Relaxed structures: LaYAsSb

One point defect at a time was put into LaYAsSb: Sb-on-As antisite; Sb vacancy; Y-on-La antisite. The perfect cell has 28 atoms. Its lattice was held, and the atoms relaxed.

A neutral Sb-on-As antisite in LaYAsSb (R3m), 28-atom cell, relaxed in r2SCAN:
{"group": "R3", "cell": {"a": 11.573, "c": 21.556}, "sites": [["As", "9b", 0.0456, 0.8093, 0.9182], ["As", "9b", 0.1429, 0.4302, 0.2517], ["La", "3a", 0, 0, 0.0003], ["La", "9b", 0.0465, 0.809, 0.6669], ["La", "9b", 0.138, 0.4208, 0.0018], ["Sb", "3a", 0, 0, 0.2509], ["Sb", "3a", 0, 0, 0.7602], ["Sb", "9b", 0.0507, 0.8132, 0.4261], ["Sb", "9b", 0.1458, 0.4289, 0.7612], ["Y", "3a", 0, 0, 0.5108], ["Y", "9b", 0.0509, 0.8029, 0.1756], ["Y", "9b", 0.1426, 0.4294, 0.5105]]}

A neutral Sb-on-As antisite in LaYAsSb (R3m), 28-atom cell, relaxed in PBEsol:
{"group": "R3", "cell": {"a": 11.391, "c": 21.264}, "sites": [["As", "9b", 0.0455, 0.8092, 0.918], ["As", "9b", 0.1427, 0.4301, 0.2518], ["La", "3a", 0, 0, 0], ["La", "9b", 0.0464, 0.8089, 0.6669], ["La", "9b", 0.1379, 0.4203, 0.0016], ["Sb", "3a", 0, 0, 0.2506], ["Sb", "3a", 0, 0, 0.7602], ["Sb", "9b", 0.051, 0.814, 0.4258], ["Sb", "9b", 0.1464, 0.4294, 0.7613], ["Y", "3a", 0, 0, 0.5112], ["Y", "9b", 0.0514, 0.8026, 0.1759], ["Y", "9b", 0.1425, 0.4292, 0.5107]]}

A neutral Sb vacancy in LaYAsSb (R3m), 28-atom cell, relaxed in r2SCAN:
{"group": "R3", "cell": {"a": 11.573, "c": 21.556}, "sites": [["As", "3a", 0, 0, 0.5371], ["As", "9b", 0.045, 0.8083, 0.2034], ["As", "9b", 0.1426, 0.4295, 0.5373], ["La", "3a", 0, 0, 0.2856], ["La", "9b", 0.0476, 0.807, 0.951], ["La", "9b", 0.1435, 0.4297, 0.2865], ["Sb", "9b", 0.0508, 0.8086, 0.7126], ["Sb", "9b", 0.1421, 0.4249, 0.0458], ["Y", "3a", 0, 0, 0.796], ["Y", "9b", 0.0467, 0.8098, 0.4626], ["Y", "9b", 0.1374, 0.4229, 0.7986]]}

A neutral Sb vacancy in LaYAsSb (R3m), 28-atom cell, relaxed in PBEsol:
{"group": "R3", "cell": {"a": 11.391, "c": 21.264}, "sites": [["As", "3a", 0, 0, 0.8228], ["As", "9b", 0.0451, 0.8084, 0.4891], ["As", "9b", 0.1432, 0.4294, 0.8231], ["La", "3a", 0, 0, 0.571], ["La", "9b", 0.0481, 0.8067, 0.2362], ["La", "9b", 0.1436, 0.43, 0.572], ["Sb", "9b", 0.0509, 0.8085, 0.9983], ["Sb", "9b", 0.1422, 0.4251, 0.3313], ["Y", "3a", 0, 0, 0.082], ["Y", "9b", 0.0464, 0.8097, 0.7487], ["Y", "9b", 0.1361, 0.4214, 0.0849]]}

A neutral Y-on-La antisite in LaYAsSb (R3m), 28-atom cell, relaxed in r2SCAN:
{"group": "R3", "cell": {"a": 11.573, "c": 21.556}, "sites": [["As", "3a", 0, 0, 0.252], ["As", "9b", 0.0458, 0.8139, 0.9196], ["As", "9b", 0.143, 0.4277, 0.2517], ["La", "9b", 0.0495, 0.8095, 0.667], ["La", "9b", 0.1426, 0.427, 0.0005], ["Sb", "3a", 0, 0, 0.7598], ["Sb", "9b", 0.0486, 0.8097, 0.4271], ["Sb", "9b", 0.1474, 0.4351, 0.7587], ["Y", "3a", 0, 0, 0.5106], ["Y", "3a", 0, 0, 0.9989], ["Y", "9b", 0.0461, 0.808, 0.1776], ["Y", "9b", 0.1411, 0.4294, 0.5102]]}

A neutral Y-on-La antisite in LaYAsSb (R3m), 28-atom cell, relaxed in PBEsol:
{"group": "R3", "cell": {"a": 11.391, "c": 21.264}, "sites": [["As", "3a", 0, 0, 0.252], ["As", "9b", 0.0455, 0.8136, 0.9194], ["As", "9b", 0.1432, 0.4278, 0.2517], ["La", "9b", 0.0496, 0.8097, 0.6669], ["La", "9b", 0.1427, 0.4269, 0.0002], ["Sb", "3a", 0, 0, 0.7599], ["Sb", "9b", 0.0486, 0.8099, 0.427], ["Sb", "9b", 0.1476, 0.4357, 0.7587], ["Y", "3a", 0, 0, 0.511], ["Y", "3a", 0, 0, 0.9984], ["Y", "9b", 0.0457, 0.8073, 0.1781], ["Y", "9b", 0.1405, 0.429, 0.5103]]}
